Relaxed structures: AuGaS2

In AuGaS2, one Ga atom in 8 was replaced by Al, Ge or Sn. All runs used one cell of 32 atoms, in which the atoms and the lattice relaxed.

AuGaS2 (Cc), relaxed in PBEsol:
{"group": "Cc", "cell": {"a": 8.594, "b": 8.41, "c": 6.17, "beta": 131.4}, "sites": [["Au", "4a", 0.0002, 0.0168, 0.0002], ["Ga", "4a", 0.0881, 0.3803, 0.4606], ["S", "4a", 0.1694, 0.3706, 0.1746], ["S", "4a", 0.2584, 0.1689, 0.7828]]}

AuGaS2 (Cc), relaxed in r2SCAN:
{"group": "Cc", "cell": {"a": 8.649, "b": 8.612, "c": 6.264, "beta": 131.19}, "sites": [["Au", "4a", 0.0009, 0.0124, 0.0022], ["Ga", "4a", 0.0874, 0.3796, 0.4617], ["S", "4a", 0.1701, 0.3801, 0.1814], ["S", "4a", 0.2578, 0.1706, 0.7728]]}

Al substituting for Ga in AuGaS2 (Cc), 1 in 8, relaxed in HSE06:
32
Lattice="-8.618 0.0074 0.0078 -0.3067 0.0036 -9.6128 4.1631 -8.7361 -4.8073" pbc="T T T"
Ga -5.933 -5.405 -12.187
Au -2.534 -4.426 -12.001
S -1.85 -7.74 -11.133
S -6.139 -3.358 -11.114
S 2.869 -7.225 -10.738
S -1.436 -2.846 -10.728
Ga -3.708 -7.679 -9.785
Ga 0.611 -3.308 -9.787
Au -0.312 -8.677 -9.638
Au -4.612 -4.286 -9.602
S 0.397 -5.36 -8.72
S -3.941 -0.992 -8.699
S -3.515 -5.868 -8.33
S -7.773 -1.49 -8.332
Ga -1.47 -5.409 -7.387
Al -5.768 -1.044 -7.343
Au 1.928 -4.436 -7.211
Au -2.399 -0.073 -7.195
S 2.638 -7.739 -6.289
S -1.673 -3.363 -6.307
S -1.278 -7.223 -5.935
S -5.574 -2.852 -5.94
Ga 0.757 -7.691 -4.974
Ga -3.541 -3.32 -4.973
Au -4.451 -8.656 -4.77
Au -0.148 -4.295 -4.798
S -3.75 -5.365 -3.898
S -8.076 -0.991 -3.901
S 0.947 -5.875 -3.524
S -3.365 -1.498 -3.531
Ga -1.323 -1.041 -2.573
Au -6.545 -0.065 -2.396

Al substituting for Ga in AuGaS2 (Cc), 1 in 8, relaxed in PBEsol:
32
Lattice="-8.5854 0.0104 -0.0501 -0.37 0.0055 -9.2364 4.1183 -8.4365 -4.5884" pbc="T T T"
Ga -5.976 -5.213 -11.758
Au -2.6 -4.335 -11.554
S -1.884 -7.335 -10.765
S -6.157 -3.114 -10.781
S 2.74 -7.006 -10.218
S -1.545 -2.773 -10.238
Ga -3.745 -7.411 -9.433
Ga 0.56 -3.194 -9.409
Au -0.373 -8.313 -9.274
Au -4.655 -4.064 -9.262
S 0.368 -5.299 -8.437
S -3.956 -1.081 -8.448
S -7.844 -1.407 -7.973
S -3.605 -5.63 -7.944
Ga -1.499 -5.216 -7.118
Al -5.774 -1.001 -7.083
Au 1.875 -4.354 -6.923
Au -2.433 -0.137 -6.941
S 2.622 -7.35 -6.079
S -1.677 -3.119 -6.131
S -5.64 -2.793 -5.652
S -1.357 -7.001 -5.633
Ga 0.736 -7.428 -4.782
Ga -3.542 -3.212 -4.808
Au -4.461 -8.29 -4.611
Au -0.175 -4.078 -4.618
S -8.042 -1.075 -3.866
S -3.728 -5.308 -3.828
S 0.875 -5.642 -3.3
S -3.424 -1.414 -3.339
Ga -1.322 -1.001 -2.492
Au -6.536 -0.126 -2.354

Al substituting for Ga in AuGaS2 (Cc), 1 in 8, relaxed in r2SCAN:
32
Lattice="-8.6415 0.008 -0.0359 -0.3561 0.0038 -9.4149 4.1509 -8.6264 -4.6864" pbc="T T T"
Ga -6.008 -5.341 -11.971
Au -2.6 -4.403 -11.764
S -1.901 -7.592 -10.937
S -6.203 -3.27 -10.946
S 2.812 -7.152 -10.469
S -1.504 -2.827 -10.48
Ga -3.765 -7.576 -9.604
Ga 0.566 -3.265 -9.588
Au -0.36 -8.534 -9.436
Au -4.673 -4.197 -9.426
S 0.363 -5.34 -8.566
S -3.988 -1.023 -8.569
S -7.847 -1.456 -8.168
S -3.579 -5.775 -8.141
Ga -1.51 -5.342 -7.248
Al -5.818 -1.032 -7.219
Au -2.435 -0.107 -7.06
Au 1.896 -4.418 -7.049
S 2.623 -7.595 -6.174
S -1.7 -3.273 -6.213
S -1.322 -7.146 -5.788
S -5.63 -2.836 -5.81
Ga 0.736 -7.59 -4.874
Ga -3.572 -3.276 -4.892
Au -4.489 -8.515 -4.69
Au -0.171 -4.207 -4.697
S -3.77 -5.345 -3.865
S -8.109 -1.023 -3.89
S 0.921 -5.785 -3.414
S -3.404 -1.463 -3.441
Ga -1.338 -1.031 -2.531
Au -6.576 -0.096 -2.377

Ge substituting for Ga in AuGaS2 (Cc), 1 in 8, spin-polarized, relaxed in HSE06:
32
Lattice="-8.6154 0.0142 0.0181 -0.2948 -0.0574 -9.6979 4.1746 -8.8274 -4.9114" pbc="T T T"
Ga -5.913 -5.533 -12.317
Au -2.516 -4.574 -12.147
S -6.137 -3.483 -11.245
S -1.808 -7.626 -11.141
S 2.881 -7.334 -10.857
S -1.44 -2.96 -10.905
Ga 0.595 -3.425 -9.943
Ga -3.688 -7.697 -9.849
Au -0.317 -8.761 -9.75
Au -4.626 -4.369 -9.696
S 0.399 -5.438 -8.799
S -3.803 -1.05 -8.799
S -7.826 -1.608 -8.467
S -3.547 -5.909 -8.355
Ga -1.47 -5.478 -7.465
Ge -5.748 -1.027 -7.393
Au 1.93 -4.518 -7.29
Au -2.331 -0.101 -7.257
S 2.653 -7.855 -6.471
S -1.66 -3.442 -6.359
S -1.252 -7.316 -6.029
S -5.571 -2.973 -5.963
Ga 0.809 -7.777 -5.113
Ga -3.524 -3.415 -5.022
Au -4.449 -8.793 -4.942
Au -0.137 -4.394 -4.867
S -3.747 -5.461 -3.946
S -8.054 -0.961 -3.932
S 0.98 -5.984 -3.629
S -3.363 -1.551 -3.624
Ga -1.331 -1.079 -2.649
Au -6.532 -0.051 -2.406

Ge substituting for Ga in AuGaS2 (Cc), 1 in 8, spin-polarized, relaxed in PBEsol:
32
Lattice="-8.594 0.0149 -0.0397 -0.3586 -0.052 -9.2553 4.1329 -8.5029 -4.6557" pbc="T T T"
Ga -5.97 -5.312 -11.8
Au -2.574 -4.495 -11.587
S -6.158 -3.208 -10.829
S -1.88 -7.168 -10.748
S 2.744 -7.086 -10.254
S -1.551 -2.858 -10.337
Ga 0.549 -3.273 -9.481
Au -0.391 -8.341 -9.36
Ga -3.736 -7.4 -9.447
Au -4.668 -4.119 -9.28
S 0.363 -5.364 -8.477
S -3.818 -1.161 -8.482
S -7.898 -1.505 -8.009
S -3.63 -5.653 -7.913
Ga -1.496 -5.275 -7.144
Au 1.885 -4.467 -6.953
Ge -5.737 -0.995 -7.041
Au -2.357 -0.174 -6.956
S 2.641 -7.441 -6.201
S -1.667 -3.182 -6.14
S -1.335 -7.089 -5.68
S -5.65 -2.95 -5.627
Ga 0.78 -7.512 -4.873
Ga -3.532 -3.299 -4.818
Au -4.459 -8.393 -4.72
Au -0.176 -4.168 -4.645
S -8.03 -1.043 -3.898
S -3.733 -5.395 -3.844
S 0.902 -5.739 -3.366
S -3.438 -1.437 -3.424
Ga -1.336 -1.024 -2.569
Au -6.537 -0.121 -2.359

Ge substituting for Ga in AuGaS2 (Cc), 1 in 8, spin-polarized, relaxed in r2SCAN:
32
Lattice="-8.6394 0.0172 -0.0282 -0.3472 -0.0551 -9.4558 4.1634 -8.7188 -4.7645" pbc="T T T"
Ga -5.99 -5.459 -12.044
Au -2.578 -4.55 -11.842
S -6.196 -3.38 -11.029
S -1.869 -7.44 -10.92
S -1.51 -2.923 -10.607
S 2.818 -7.253 -10.529
Ga 0.554 -3.363 -9.695
Ga -3.745 -7.585 -9.636
Au -0.375 -8.607 -9.533
Au -4.682 -4.27 -9.473
S 0.359 -5.416 -8.627
S -3.863 -1.09 -8.618
S -7.898 -1.563 -8.244
S -3.608 -5.813 -8.126
Ga -1.506 -5.412 -7.294
Ge -5.792 -1.027 -7.193
Au 1.9 -4.526 -7.102
Au -2.374 -0.133 -7.085
S 2.636 -7.716 -6.314
S -1.685 -3.349 -6.241
S -1.299 -7.245 -5.852
S -5.635 -3.002 -5.789
Ga 0.78 -7.685 -4.976
Ga -3.554 -3.379 -4.918
Au -4.48 -8.643 -4.821
Au -0.164 -4.306 -4.739
S -3.76 -5.448 -3.891
S -8.087 -0.988 -3.928
S 0.953 -5.893 -3.494
S -3.409 -1.504 -3.534
Ga -1.349 -1.061 -2.61
Au -6.565 -0.084 -2.388

Sn substituting for Ga in AuGaS2 (Cc), 1 in 8, spin-polarized, relaxed in HSE06:
32
Lattice="-8.6656 0.0076 0.0567 -0.2549 -0.0955 -9.8028 4.2136 -8.8558 -5.018" pbc="T T T"
Ga -5.91 -5.61 -12.434
Au -2.489 -4.667 -12.31
S -6.157 -3.57 -11.339
S -1.78 -7.535 -11.13
S -1.402 -3.044 -11.1
S 2.934 -7.384 -10.992
Ga 0.606 -3.496 -10.089
Ga -3.692 -7.691 -9.899
Au -0.309 -8.794 -9.825
Au -4.65 -4.413 -9.767
S -3.586 -1.097 -8.974
S 0.413 -5.463 -8.868
S -7.945 -1.681 -8.594
S -3.564 -5.915 -8.39
Ga -1.465 -5.506 -7.534
Sn -5.706 -0.97 -7.503
Au 1.934 -4.53 -7.357
Au -2.198 -0.129 -7.365
S 2.689 -7.87 -6.693
S -1.671 -3.492 -6.387
S -1.208 -7.369 -6.119
S -5.595 -3.032 -5.961
Ga 0.898 -7.813 -5.272
Au 4.182 -8.852 -5.181
Ga -3.542 -3.478 -5.051
Au -0.138 -4.456 -4.916
S -3.785 -5.519 -3.97
S -8.078 -0.953 -3.929
S 1.023 -6.054 -3.732
S -3.36 -1.59 -3.676
Ga -1.327 -1.1 -2.712
Au -6.552 -0.06 -2.392

Sn substituting for Ga in AuGaS2 (Cc), 1 in 8, spin-polarized, relaxed in PBEsol:
32
Lattice="-8.6373 0.0119 -0.0167 -0.3342 -0.0691 -9.3465 4.1637 -8.5393 -4.7282" pbc="T T T"
Ga -5.981 -5.38 -11.902
Au -2.568 -4.554 -11.745
S -6.173 -3.28 -10.913
S -1.859 -7.107 -10.724
S -1.521 -2.918 -10.527
S 2.775 -7.127 -10.351
Ga 0.55 -3.322 -9.616
Ga -3.75 -7.388 -9.486
Au -0.391 -8.372 -9.39
Au -4.691 -4.147 -9.339
S -3.619 -1.176 -8.656
S 0.38 -5.366 -8.524
S -8.053 -1.552 -8.141
S -3.641 -5.645 -7.943
Ga -1.492 -5.291 -7.196
Sn -5.715 -0.974 -7.147
Au -2.252 -0.178 -7.051
Au 1.886 -4.463 -6.99
S 2.665 -7.448 -6.389
S -1.68 -3.224 -6.142
S -1.302 -7.133 -5.751
S -5.683 -3.023 -5.569
Ga 0.849 -7.544 -5.007
Au -4.499 -8.437 -4.887
Ga -3.547 -3.367 -4.818
Au -0.182 -4.231 -4.67
S -3.769 -5.475 -3.86
S -8.053 -1.016 -3.913
S -3.44 -1.466 -3.457
S 0.928 -5.819 -3.438
Ga -1.333 -1.031 -2.626
Au -6.562 -0.107 -2.363

Sn substituting for Ga in AuGaS2 (Cc), 1 in 8, spin-polarized, relaxed in r2SCAN:
32
Lattice="-8.6907 0.0092 0.0062 -0.3112 -0.0917 -9.5674 4.1992 -8.7431 -4.8706" pbc="T T T"
Ga -5.996 -5.537 -12.172
Au -2.564 -4.642 -12.032
S -6.218 -3.467 -11.132
S -1.848 -7.36 -10.91
S -1.474 -3.016 -10.825
S 2.864 -7.294 -10.661
Ga 0.558 -3.437 -9.851
Ga -3.756 -7.574 -9.686
Au -0.368 -8.638 -9.61
Au -4.707 -4.307 -9.552
S -3.631 -1.135 -8.799
S 0.378 -5.437 -8.689
S -8.046 -1.64 -8.386
S -3.625 -5.809 -8.166
Ga -1.502 -5.438 -7.363
Sn -5.76 -0.972 -7.334
Au 1.903 -4.52 -7.166
Au -2.246 -0.156 -7.185
S 2.667 -7.722 -6.545
S -1.697 -3.398 -6.266
S -1.259 -7.299 -5.941
S -5.662 -3.04 -5.79
Ga 0.866 -7.72 -5.14
Au 4.165 -8.702 -5.023
Ga -3.575 -3.439 -4.948
Au -0.166 -4.368 -4.787
S -3.81 -5.512 -3.927
S -8.112 -0.978 -3.931
S 0.989 -5.967 -3.594
S -3.409 -1.543 -3.583
Ga -1.344 -1.081 -2.674
Au -6.586 -0.093 -2.379
